Relaxed structures: ZrRuIn

The outermost plane of In on both faces of a (010) film of ZrRuIn was replaced by Zn, Ga or Cd. The film has 12 atoms in its cell. They relaxed, at the in-plane lattice that an earlier step gave it.

A (010) film of ZrRuIn, about 12 Å thick ({001} on the underlying tetragonal axes), relaxed in PBEsol:
12
Lattice="4.3865 0 0 0 4.3172 0 0 0 22.4357" pbc="T T F"
In 1.097 2.159 6.493
Zr 3.29 0 6.729
Ru 1.097 0 8.259
Ru 3.29 2.159 8.298
Zr 1.097 2.159 9.945
In 3.29 0 10.064
In 1.097 0 12.372
Zr 3.29 2.159 12.491
Ru 1.097 2.159 14.138
Ru 3.29 0 14.176
Zr 1.097 0 15.707
In 3.29 2.159 15.942

A (010) film of ZrRuIn, about 12 Å thick ({001} on the underlying tetragonal axes), relaxed in r2SCAN:
12
Lattice="4.3865 0 0 0 4.3172 0 0 0 22.4357" pbc="T T F"
In 1.097 2.159 6.418
Zr 3.29 0 6.644
Ru 1.097 0 8.203
Ru 3.29 2.159 8.236
Zr 1.097 2.159 9.898
In 3.29 0 10.024
In 1.097 0 12.412
Zr 3.29 2.159 12.538
Ru 3.29 0 14.233
Ru 1.097 2.159 14.2
Zr 1.097 0 15.792
In 3.29 2.159 16.017

A (010) film of ZrRuIn, about 12 Å thick ({001} on the underlying tetragonal axes), with Zn for the outermost In, relaxed in PBEsol:
12
Lattice="4.3865 0 0 0 4.3172 0 0 0 22.4483" pbc="T T F"
Zr 3.29 0 6.776
Zn 1.097 2.159 6.848
Ru 1.097 0 8.261
Ru 3.29 2.159 8.283
Zr 1.097 2.159 9.934
In 3.29 0 10.089
In 1.097 0 12.359
Zr 3.29 2.159 12.514
Ru 3.29 0 14.187
Ru 1.097 2.159 14.165
Zn 3.29 2.159 15.6
Zr 1.097 0 15.672

A (010) film of ZrRuIn, about 12 Å thick ({001} on the underlying tetragonal axes), with Zn for the outermost In, relaxed in r2SCAN:
12
Lattice="4.3865 0 0 0 4.3172 0 0 0 22.4483" pbc="T T F"
Zr 3.29 0 6.699
Zn 1.097 2.159 6.788
Ru 1.097 0 8.204
Ru 3.29 2.159 8.217
Zr 1.097 2.159 9.894
In 3.29 0 10.049
In 1.097 0 12.4
Zr 3.29 2.159 12.554
Ru 3.29 0 14.244
Ru 1.097 2.159 14.231
Zr 1.097 0 15.749
Zn 3.29 2.159 15.66

A (010) film of ZrRuIn, about 12 Å thick ({001} on the underlying tetragonal axes), with Ga for the outermost In, relaxed in PBEsol:
12
Lattice="4.3865 0 0 0 4.3172 0 0 0 22.4483" pbc="T T F"
Zr 3.29 0 6.725
Ga 1.097 2.159 6.84
Ru 1.097 0 8.232
Ru 3.29 2.159 8.274
Zr 1.097 2.159 9.982
In 3.29 0 10.06
In 1.097 0 12.389
Zr 3.29 2.159 12.467
Ru 3.29 0 14.217
Ru 1.097 2.159 14.175
Ga 3.29 2.159 15.608
Zr 1.097 0 15.724

A (010) film of ZrRuIn, about 12 Å thick ({001} on the underlying tetragonal axes), with Ga for the outermost In, relaxed in r2SCAN:
12
Lattice="4.3865 0 0 0 4.3172 0 0 0 22.4483" pbc="T T F"
Zr 3.29 0 6.643
Ga 1.097 2.159 6.781
Ru 1.097 0 8.171
Ru 3.29 2.159 8.204
Zr 1.097 2.159 9.944
In 3.29 0 10.008
In 1.097 0 12.44
Zr 3.29 2.159 12.504
Ru 1.097 2.159 14.244
Ru 3.29 0 14.277
Ga 3.29 2.159 15.668
Zr 1.097 0 15.805

A (010) film of ZrRuIn, about 12 Å thick ({001} on the underlying tetragonal axes), with Cd for the outermost In, relaxed in PBEsol:
12
Lattice="4.3865 0 0 0 4.3172 0 0 0 22.4483" pbc="T T F"
Cd 1.097 2.159 6.501
Zr 3.29 0 6.783
Ru 1.097 0 8.287
Ru 3.29 2.159 8.302
Zr 1.097 2.159 9.901
In 3.29 0 10.101
In 1.097 0 12.347
Zr 3.29 2.159 12.547
Ru 1.097 2.159 14.147
Ru 3.29 0 14.161
Zr 1.097 0 15.665
Cd 3.29 2.159 15.947

A (010) film of ZrRuIn, about 12 Å thick ({001} on the underlying tetragonal axes), with Cd for the outermost In, relaxed in r2SCAN:
12
Lattice="4.3865 0 0 0 4.3172 0 0 0 22.4483" pbc="T T F"
Cd 1.097 2.159 6.417
Zr 3.29 0 6.714
Ru 1.097 0 8.236
Ru 3.29 2.159 8.242
Zr 1.097 2.159 9.859
In 3.29 0 10.07
In 1.097 0 12.378
Zr 3.29 2.159 12.589
Ru 3.29 0 14.212
Ru 1.097 2.159 14.206
Zr 1.097 0 15.734
Cd 3.29 2.159 16.031
